Mn3B2 (P4/mbm)

The starting structure is a calculated one from the Open Quantum Materials Database.

Method
The geometry is from PBEsol (our DFT code, 420 eV cutoff) under symmetry constraints. Single-point runs followed with the hybrid HSE06 (our DFT code). Values from the machine-learned potential PET-OMat-S follow a separate relaxation.

Computing times, on virtual CPUs of a shared AMD EPYC server
Method | k-points | One run
PBEsol (our DFT code) | 6×6×10 | 46 s on 1 CPU
r2SCAN (VASP) | 6×6×10 | not given
HSE06 (our DFT code) | 6×6×10 | 54 s on 8 CPUs
HISS (our DFT code) | 6×6×10 | 66 s on 8 CPUs
PET-OMat-S | n/a | under 1 s on 1 CPU
PBEsol+DMFT (w2dynamics) | 12×6×6 | not given
One run is the wall time to compute the 10-atom cell from scratch, at fixed geometry with those k-points, plus any analysis of its bands, orbitals and charges, which differs between methods. DMFT's k-points and times are for primitive cells, which can have fewer atoms, and one run covers its bands and all the iterations of its loop.

The formation energy's elemental references include antiferromagnetic fcc Mn. HSE06 tends to make a metal's bands too wide and its moments too large, so a GGA is often nearer to measurement. The density of states is a broadened average over interpolated bands, and can be 20% or more from the value at the Fermi level itself. Bulk Mn3B2 was computed with parallel spins. At its relaxed geometry under PBEsol, one antiparallel start ends about 35 meV per magnetic atom higher, and no other order was tried.

Properties
Property | Method and value
Formation energy (eV/atom) | PBEsol gives −0.440, PET-OMat-S gives −0.420
Spin moment per atom (μB) | PBEsol gives 0.75, HSE06 gives 1.46
Volume per atom (Å³) | PBEsol gives 8.46, PET-OMat-S gives 8.87
Bulk modulus (GPa) | PBEsol gives 291, PET-OMat-S gives 227
Density of states at E_F (states/eV per atom) | PBEsol gives 0.81, HSE06 gives 0.43
Shear modulus (GPa) | PBEsol gives 173, PET-OMat-S gives 156

It has no band gap in PBEsol, and the states at the Fermi level are mainly Mn d. It has none in HSE06 or HISS either. The hybrid HISS in our DFT code disagrees on the spin moment per atom, giving 1.84 μB. Dynamical mean-field theory (PBEsol+DMFT in w2dynamics; U = 6 eV and J = 0.76 eV on Mn d) describes the paramagnet at 600 K. Such results depend on U and J. The paramagnet is a metal whose quasiparticles are damped, so its mass enhancement is rough. It has a mass enhancement of 2.5 and unscreened d moments of up to 1.1 μB.

Stability
At 0 K, PBEsol finds no imaginary vibration at the zone centre.

Structure
The crystal is tetragonal (P4/mbm). Its primitive cell in fractional coordinates:
a, b, c = 5.395, 5.395, 2.907 Å; α, β, γ = 90°, 90°, 90°
B 0.3807 0.8807 0
B 0.6193 0.1193 0
B 0.1193 0.3807 0
B 0.8807 0.6193 0
Mn 0 0 0
Mn 0.5 0.5 0
Mn 0.1719 0.6719 0.5
Mn 0.8281 0.3281 0.5
Mn 0.3281 0.1719 0.5
Mn 0.6719 0.8281 0.5